Relaxed structures: Rb2MgCdF6

In Rb2MgCdF6, every Cd atom was replaced by Ca, Zn or Hg. Each began in the structure of Rb2MgCdF6, and the atoms and the lattice relaxed within its symmetry.

Rb2MgCdF6 (Fm-3m), relaxed in PBEsol (Quantum ESPRESSO):
{"group": "Fm-3m", "cell": {"a": 8.455}, "sites": [["Cd", "4b", 0, 0, 0.5], ["F", "24e", 0, 0, 0.2367], ["Mg", "4a", 0, 0, 0], ["Rb", "8c", 0.25, 0.25, 0.25]]}

Rb2MgCdF6 (Fm-3m), relaxed in PBEsol+D3 (GPAW):
{"group": "Fm-3m", "cell": {"a": 8.421}, "sites": [["Cd", "4b", 0, 0, 0.5], ["F", "24e", 0, 0, 0.237], ["Mg", "4a", 0, 0, 0], ["Rb", "8c", 0.25, 0.25, 0.25]]}

Rb2MgCdF6 (Fm-3m), relaxed in TPSSh (VASP):
{"group": "Fm-3m", "cell": {"a": 8.518}, "sites": [["Cd", "4b", 0, 0, 0.5], ["F", "24e", 0, 0, 0.2362], ["Mg", "4a", 0, 0, 0], ["Rb", "8c", 0.25, 0.25, 0.25]]}

Rb2MgCdF6 (Fm-3m), relaxed in vdW-DF-cx (SIESTA):
{"group": "Fm-3m", "cell": {"a": 8.535}, "sites": [["Cd", "4b", 0, 0, 0.5], ["F", "24e", 0, 0, 0.2376], ["Mg", "4a", 0, 0, 0], ["Rb", "8c", 0.25, 0.25, 0.25]]}

Rb2MgCaF6 (Fm-3m), relaxed in TPSSh (VASP):
{"group": "Fm-3m", "cell": {"a": 8.547}, "sites": [["Ca", "4b", 0, 0, 0.5], ["F", "24e", 0, 0, 0.2359], ["Mg", "4a", 0, 0, 0], ["Rb", "8c", 0.25, 0.25, 0.25]]}

Rb2MgZnF6 (Fm-3m), relaxed in PBEsol (Quantum ESPRESSO):
{"group": "Fm-3m", "cell": {"a": 8.164}, "sites": [["F", "24e", 0, 0, 0.2476], ["Mg", "4a", 0, 0, 0], ["Rb", "8c", 0.25, 0.25, 0.25], ["Zn", "4b", 0, 0, 0.5]]}

Rb2MgZnF6 (Fm-3m), relaxed in TPSSh (VASP):
{"group": "Fm-3m", "cell": {"a": 8.219}, "sites": [["F", "24e", 0, 0, 0.247], ["Mg", "4a", 0, 0, 0], ["Rb", "8c", 0.25, 0.25, 0.25], ["Zn", "4b", 0, 0, 0.5]]}

Rb2MgHgF6 (Fm-3m), relaxed in PBEsol (Quantum ESPRESSO):
{"group": "Fm-3m", "cell": {"a": 8.571}, "sites": [["F", "24e", 0, 0, 0.2327], ["Hg", "4b", 0, 0, 0.5], ["Mg", "4a", 0, 0, 0], ["Rb", "8c", 0.25, 0.25, 0.25]]}

Rb2MgHgF6 (Fm-3m), relaxed in PBEsol+D3 (GPAW):
{"group": "Fm-3m", "cell": {"a": 8.549}, "sites": [["F", "24e", 0, 0, 0.2326], ["Hg", "4b", 0, 0, 0.5], ["Mg", "4a", 0, 0, 0], ["Rb", "8c", 0.25, 0.25, 0.25]]}

Rb2MgHgF6 (Fm-3m), relaxed in TPSSh (VASP):
{"group": "Fm-3m", "cell": {"a": 8.634}, "sites": [["F", "24e", 0, 0, 0.2323], ["Hg", "4b", 0, 0, 0.5], ["Mg", "4a", 0, 0, 0], ["Rb", "8c", 0.25, 0.25, 0.25]]}

Rb2MgHgF6 (Fm-3m), relaxed in vdW-DF-cx (SIESTA):
{"group": "Fm-3m", "cell": {"a": 8.644}, "sites": [["F", "24e", 0, 0, 0.2335], ["Hg", "4b", 0, 0, 0.5], ["Mg", "4a", 0, 0, 0], ["Rb", "8c", 0.25, 0.25, 0.25]]}

Rb2MgZnF6 (Fm-3m), held on the lattice of Rb2MgCdF6, relaxed in PBEsol (Quantum ESPRESSO):
{"group": "Fm-3m", "cell": {"a": 8.455}, "sites": [["F", "24e", 0, 0, 0.2484], ["Mg", "4a", 0, 0, 0], ["Rb", "8c", 0.25, 0.25, 0.25], ["Zn", "4b", 0, 0, 0.5]]}

Rb2MgZnF6 (Fm-3m), held on the lattice of Rb2MgCdF6, relaxed in r2SCAN (VASP):
{"group": "Fm-3m", "cell": {"a": 8.449}, "sites": [["F", "24e", 0, 0, 0.2475], ["Mg", "4a", 0, 0, 0], ["Rb", "8c", 0.25, 0.25, 0.25], ["Zn", "4b", 0, 0, 0.5]]}

Rb2MgZnF6 (Fm-3m), held on the lattice of Rb2MgCdF6, relaxed in TPSSh (VASP):
{"group": "Fm-3m", "cell": {"a": 8.518}, "sites": [["F", "24e", 0, 0, 0.2477], ["Mg", "4a", 0, 0, 0], ["Rb", "8c", 0.25, 0.25, 0.25], ["Zn", "4b", 0, 0, 0.5]]}
